Magnetic moments of Eu3Fe2C6 (P63/m)

The starting structure is that of Tb3Mn2C6 (P63/m), with Tb replaced by Eu, and Mn replaced by Fe.

VASP relaxed the atoms and the lattice in PBE+U, with PBE PAW potentials (C, Fe_pv, Eu), a 520 eV cutoff, Gaussian smearing of 0.1 eV, U = 6 eV on Eu f and 4×4×5 k-points along the computed cell's own vectors. The spins are collinear and spin–orbit coupling is left out, so no moment has an orbital part. An atom's moment is the part within a sphere round it, so the atoms' moments needn't add up to the cell's. In a test, such moments on V to Ni lay typically 0.2 to 0.4 μB from measured ordered moments.

Computing times, on virtual CPUs of a shared Intel Xeon server
Method | k-points | Work | Runs | Total CPU time
PBE+U (VASP) | 4×4×5 | 1 cell of 22 atoms, relaxed | 5 | 27 h
A total includes any relaxation, mostly from another method's geometry, and further runs for band edges, spin states, other properties or references, whose cells and meshes can differ.

The PBE+U formation energy is against the pure elements, each relaxed by the same method, and has no fitted corrections. In a test on known compounds, such values lay typically 0.05 eV per atom from measured enthalpies, and over 0.18 in one case of ten.

The crystal is hexagonal (P63/m). Its 22-atom cell in JSON:
{"lattice_angstrom": [[8.1746, 0.0, 0.0], [-4.0873, 7.0794, 0.0], [0.0, 0.0, 5.2719]], "species": ["C", "C", "C", "C", "C", "C", "C", "C", "C", "C", "C", "C", "Fe", "Fe", "Fe", "Fe", "Eu", "Eu", "Eu", "Eu", "Eu", "Eu"], "fractional": [[0.7747, 0.8275, 0.25], [0.9473, 0.7747, 0.75], [0.8275, 0.0527, 0.75], [0.1725, 0.9473, 0.25], [0.0527, 0.2253, 0.25], [0.2253, 0.1725, 0.75], [0.5853, 0.7312, 0.25], [0.8542, 0.5853, 0.75], [0.7312, 0.1458, 0.75], [0.2688, 0.8542, 0.25], [0.4147, 0.2688, 0.75], [0.1458, 0.4147, 0.25], [0.0, 0.0, 0.0], [0.0, 0.0, 0.5], [0.3333, 0.6667, 0.25], [0.6667, 0.3333, 0.75], [0.686, 0.0857, 0.25], [0.6003, 0.686, 0.75], [0.0857, 0.3997, 0.75], [0.9143, 0.6003, 0.25], [0.3997, 0.314, 0.25], [0.314, 0.9143, 0.75]]}

Spin moments in μB, in the same order of atoms:
PBE+U: −0.02 −0.02 −0.02 −0.02 −0.02 −0.02 0.00 0.00 0.00 0.00 0.00 0.00 −1.12 −1.12 −1.44 −1.44 6.69 6.69 6.69 6.69 6.69 6.69

Property | Method and value
Net spin moment of the 22-atom cell | PBE+U gives 37.45 μB
Formation energy | PBE+U gives 0.021 eV/atom
Volume | PBE+U gives 13.87 Å³ per atom

In PBE+U the state given has antiparallel spins that don't cancel, and no gap or one of under 0.1 eV. Its spins started with sizes of 3 μB on Fe and 7 μB on Eu. The crystal was first relaxed from a start with the spin of Eu opposed to those of the 3d metals, and one other pattern of signs was then tried at that geometry. That ended with much the same moments as the first. An order that wasn't tried may lie lower. The relaxation kept the symmetry of the atoms and their starting spins. Any distortions of under 0.02 Å were then averaged out.

As the formation energy is positive, the crystal is unstable against its elements in this method.